Relaxed structures: C5FeS5

Hydrostatic pressure was applied to C5FeS5. The atoms and the lattice relaxed at each pressure.

C5FeS5 (C2/c), at 2 GPa, relaxed in r2SCAN+rVV10:
{"group": "C2/c", "cell": {"a": 12.395, "b": 7.128, "c": 10.504, "beta": 113.78}, "sites": [["C", "4e", 0, 0.0826, 0.75], ["C", "8f", 0.0827, 0.2912, 0.4028], ["C", "8f", 0.1075, 0.1476, 0.1779], ["Fe", "4e", 0, 0.1648, 0.25], ["S", "4e", 0, 0.2987, 0.75], ["S", "8f", 0.1462, 0.3965, 0.5416], ["S", "8f", 0.1918, 0.1191, 0.1049]]}

C5FeS5 (C2/c), at 2 GPa, relaxed in rVV10:
{"group": "C2/c", "cell": {"a": 12.432, "b": 7.149, "c": 10.489, "beta": 113.47}, "sites": [["C", "4e", 0, 0.0871, 0.75], ["C", "8f", 0.0838, 0.2905, 0.4047], ["C", "8f", 0.1091, 0.1474, 0.1769], ["Fe", "4e", 0, 0.163, 0.25], ["S", "4e", 0, 0.304, 0.75], ["S", "8f", 0.1471, 0.3963, 0.5443], ["S", "8f", 0.1944, 0.1216, 0.1037]]}

C5FeS5 (C2/c), at 4 GPa, relaxed in r2SCAN+rVV10:
{"group": "C2/c", "cell": {"a": 11.931, "b": 6.956, "c": 10.414, "beta": 114.79}, "sites": [["C", "4e", 0, 0.0806, 0.75], ["C", "8f", 0.0856, 0.2987, 0.4071], ["C", "8f", 0.1082, 0.1496, 0.1743], ["Fe", "4e", 0, 0.1717, 0.25], ["S", "4e", 0, 0.3018, 0.75], ["S", "8f", 0.149, 0.4002, 0.5515], ["S", "8f", 0.1901, 0.1121, 0.0959]]}

C5FeS5 (C2/c), at 4 GPa, relaxed in rVV10:
{"group": "C2/c", "cell": {"a": 12.001, "b": 6.983, "c": 10.398, "beta": 114.4}, "sites": [["C", "4e", 0, 0.0859, 0.75], ["C", "8f", 0.0862, 0.2971, 0.4089], ["C", "8f", 0.1099, 0.149, 0.1737], ["Fe", "4e", 0, 0.1689, 0.25], ["S", "4e", 0, 0.3077, 0.75], ["S", "8f", 0.1494, 0.3992, 0.5538], ["S", "8f", 0.1929, 0.1147, 0.095]]}

C5FeS5 (C2/c), at 6 GPa, relaxed in r2SCAN+rVV10:
{"group": "C2/c", "cell": {"a": 11.613, "b": 6.833, "c": 10.334, "beta": 115.31}, "sites": [["C", "4e", 0, 0.0781, 0.75], ["C", "8f", 0.0874, 0.3044, 0.4103], ["C", "8f", 0.1086, 0.1521, 0.1716], ["Fe", "4e", 0, 0.1774, 0.25], ["S", "4e", 0, 0.3031, 0.75], ["S", "8f", 0.151, 0.4021, 0.5587], ["S", "8f", 0.1887, 0.1078, 0.0894]]}

C5FeS5 (C2/c), at 6 GPa, relaxed in rVV10:
{"group": "C2/c", "cell": {"a": 11.688, "b": 6.866, "c": 10.331, "beta": 114.99}, "sites": [["C", "4e", 0, 0.0825, 0.75], ["C", "8f", 0.0881, 0.3036, 0.4119], ["C", "8f", 0.1102, 0.152, 0.171], ["Fe", "4e", 0, 0.1755, 0.25], ["S", "4e", 0, 0.3078, 0.75], ["S", "8f", 0.1513, 0.4013, 0.5609], ["S", "8f", 0.191, 0.1103, 0.0884]]}
